Relaxed structures: Hf2Ta3NbN6

One point defect at a time was put into Hf2Ta3NbN6: Nb-on-Hf antisite; Ta-on-Hf antisite; B interstitial. The perfect cell has 48 atoms. Its lattice was held, and the atoms relaxed.

A neutral Nb-on-Hf antisite in Hf2Ta3NbN6 (P-6m2), 48-atom cell, relaxed in PBEsol:
{"group": "P3m1", "cell": {"a": 5.985, "c": 16.597}, "sites": [["Hf", "1a", 0, 0, 0.6663], ["Hf", "3d", 0.0001, 0.5001, 0.6663], ["Hf", "3d", 0.0004, 0.5002, 0.3335], ["N", "1b", "1/3", "2/3", 0.0827], ["N", "1b", "1/3", "2/3", 0.2464], ["N", "1b", "1/3", "2/3", 0.4191], ["N", "1b", "1/3", "2/3", 0.5808], ["N", "1b", "1/3", "2/3", 0.7536], ["N", "1b", "1/3", "2/3", 0.9173], ["N", "3d", 0.3317, 0.1658, 0.2471], ["N", "3d", 0.3322, 0.1661, 0.4184], ["N", "3d", 0.3333, 0.1667, 0.7536], ["N", "3d", 0.3334, 0.1667, 0.9173], ["N", "3d", 0.3334, 0.1667, 0.5807], ["N", "3d", 0.3337, 0.1669, 0.083], ["Nb", "1a", 0, 0, 0.3337], ["Nb", "1c", "2/3", "1/3", 0.5002], ["Nb", "3d", 0.1664, 0.3328, 0.4998], ["Ta", "1a", 0, 0, 0.0002], ["Ta", "1c", "2/3", "1/3", 0.167], ["Ta", "1c", "2/3", "1/3", 0.8332], ["Ta", "3d", 0, 0.5, 0.0001], ["Ta", "3d", 0.1663, 0.3327, 0.1669], ["Ta", "3d", 0.1667, 0.3333, 0.8332]]}

A neutral Ta-on-Hf antisite in Hf2Ta3NbN6 (P-6m2), 48-atom cell, relaxed in PBEsol:
{"group": "P3m1", "cell": {"a": 5.985, "c": 16.597}, "sites": [["Hf", "1a", 0, 0, 0.6663], ["Hf", "3d", 0, 0.5, 0.6664], ["Hf", "3d", 0.0012, 0.5006, 0.3335], ["N", "1b", "1/3", "2/3", 0.0826], ["N", "1b", "1/3", "2/3", 0.2461], ["N", "1b", "1/3", "2/3", 0.4193], ["N", "1b", "1/3", "2/3", 0.5809], ["N", "1b", "1/3", "2/3", 0.7536], ["N", "1b", "1/3", "2/3", 0.9173], ["N", "3d", 0.3288, 0.1644, 0.2474], ["N", "3d", 0.3291, 0.1645, 0.418], ["N", "3d", 0.3333, 0.1666, 0.7536], ["N", "3d", 0.3333, 0.1666, 0.9173], ["N", "3d", 0.3339, 0.167, 0.5806], ["N", "3d", 0.3343, 0.1671, 0.083], ["Nb", "1c", "2/3", "1/3", 0.4997], ["Nb", "3d", 0.1665, 0.333, 0.5], ["Ta", "1a", 0, 0, 0.0002], ["Ta", "1a", 0, 0, 0.3337], ["Ta", "1c", "2/3", "1/3", 0.1674], ["Ta", "1c", "2/3", "1/3", 0.8332], ["Ta", "3d", 0.1665, 0.3329, 0.1666], ["Ta", "3d", 0.1667, 0.3333, 0.8332], ["Ta", "3d", 0.5, 0, 0]]}

A neutral B interstitial in Hf2Ta3NbN6 (P-6m2), 48-atom cell, relaxed in PBEsol:
49
Lattice="5.9846 0 0 -2.9923 5.1828 0 0 0 16.5969" pbc="T T T"
Ta -0.146 1.679 0.113
Ta -1.598 4.295 0.068
N 4.165 0.713 0.728
B 3.029 0.056 1.391
N 1.436 2.592 1.408
N 0.195 0.004 1.559
N -1.425 2.811 1.559
Ta 4.571 0.947 2.83
Ta 1.557 0.927 2.853
Ta 0.055 3.529 2.853
Ta 3.035 3.515 2.853
N 0.016 0.042 4.173
N 3.037 0.061 4.185
N -1.482 2.637 4.173
N 1.536 2.65 4.174
Hf 0.001 1.764 5.59
Hf 2.991 1.762 5.596
Hf -1.499 4.353 5.589
Hf 1.495 4.353 5.596
N 2.966 0.02 7.007
N 5.958 0.02 7.007
N 1.471 2.612 7.007
N 4.462 2.612 7.007
Nb 1.449 0.871 8.341
Nb 4.444 0.874 8.344
Nb -0.048 3.463 8.341
Nb 2.946 3.464 8.345
N 1.429 2.588 9.68
N 4.425 2.589 9.679
N -0.064 5.181 9.675
N 2.928 5.182 9.679
Hf -0.087 1.713 11.092
Hf 2.903 1.712 11.086
Hf -1.587 4.302 11.091
Hf 1.407 4.303 11.086
N 1.385 2.563 12.513
N 4.365 2.554 12.531
N 2.868 5.148 12.531
N -0.107 5.156 12.522
Ta 1.361 0.813 13.828
Ta -0.142 3.416 13.828
Ta 2.864 3.416 13.849
Ta 4.358 0.824 13.864
N 1.271 2.496 15.136
N 4.363 2.551 15.243
N -0.155 5.128 15.193
N 2.864 5.147 15.243
Ta 2.687 1.743 16.527
Ta 1.327 4.1 16.527
